Relaxed structures: W4S7Te

In W4S7Te, one W atom in 12 (site 4 of 4) was replaced by Sc, Mo or Ta. All runs used one cell of 36 atoms, in which the atoms and the lattice relaxed.

Sc substituting for W (site 4 of 4) in W4S7Te (P3m1), 1 in 12, relaxed in PBE+D3(BJ) (VASP):
{"group": "P31m", "cell": {"a": 5.598, "c": 24.428}, "sites": [["S", "1a", 0, 0, 0.3089], ["S", "1a", 0, 0, 0.4356], ["S", "1a", 0, 0, 0.9494], ["S", "2b", "1/3", "2/3", 0.309], ["S", "2b", "1/3", "2/3", 0.4356], ["S", "2b", "1/3", "2/3", 0.9493], ["S", "3c", 0, 0.6464, 0.0647], ["S", "3c", 0, 0.6468, 0.1921], ["S", "3c", 0, 0.6667, 0.6816], ["S", "3c", 0, "2/3", 0.5548], ["Sc", "1a", 0, 0, 0.1283], ["Te", "1a", 0, 0, 0.8069], ["Te", "2b", "1/3", "2/3", 0.8069], ["W", "1a", 0, 0, 0.6182], ["W", "2b", "1/3", "2/3", 0.1283], ["W", "2b", "1/3", "2/3", 0.6182], ["W", "3c", 0, 0.6666, 0.8873], ["W", "3c", 0, 0.6666, 0.3723]]}

Mo substituting for W (site 4 of 4) in W4S7Te (P3m1), 1 in 12, relaxed in PBE+D3(BJ) (VASP):
{"group": "P31m", "cell": {"a": 5.531, "c": 24.655}, "sites": [["Mo", "1a", 0, 0, 0.1288], ["S", "1a", 0, 0, 0.31], ["S", "1a", 0, 0, 0.4366], ["S", "1a", 0, 0, 0.948], ["S", "2b", "1/3", "2/3", 0.31], ["S", "2b", "1/3", "2/3", 0.4366], ["S", "2b", "1/3", "2/3", 0.948], ["S", "3c", 0, 0.6661, 0.1919], ["S", "3c", 0, 0.6662, 0.0656], ["S", "3c", 0, "2/3", 0.5548], ["S", "3c", 0, "2/3", 0.6815], ["Te", "1a", 0, 0, 0.8055], ["Te", "2b", "1/3", "2/3", 0.8055], ["W", "1a", 0, 0, 0.6181], ["W", "2b", "1/3", "2/3", 0.1288], ["W", "2b", "1/3", "2/3", 0.6181], ["W", "3c", 0, 0.6667, 0.3734], ["W", "3c", 0, 0.6667, 0.8858]]}

Ta substituting for W (site 4 of 4) in W4S7Te (P3m1), 1 in 12, spin-polarized, relaxed in PBE+D3(BJ) (VASP):
{"group": "P31m", "cell": {"a": 5.555, "c": 24.579}, "sites": [["S", "1a", 0, 0, 0.3098], ["S", "1a", 0, 0, 0.4364], ["S", "1a", 0, 0, 0.9483], ["S", "2b", "1/3", "2/3", 0.3098], ["S", "2b", "1/3", "2/3", 0.4364], ["S", "2b", "1/3", "2/3", 0.9483], ["S", "3c", 0, 0.6609, 0.1922], ["S", "3c", 0, 0.661, 0.0651], ["S", "3c", 0, 0.6667, 0.5548], ["S", "3c", 0, "2/3", 0.6814], ["Ta", "1a", 0, 0, 0.1286], ["Te", "1a", 0, 0, 0.8059], ["Te", "2b", "1/3", "2/3", 0.8059], ["W", "1a", 0, 0, 0.6181], ["W", "2b", "1/3", "2/3", 0.1285], ["W", "2b", "1/3", "2/3", 0.6181], ["W", "3c", 0, 0.6666, 0.8863], ["W", "3c", 0, 0.6667, 0.3731]]}
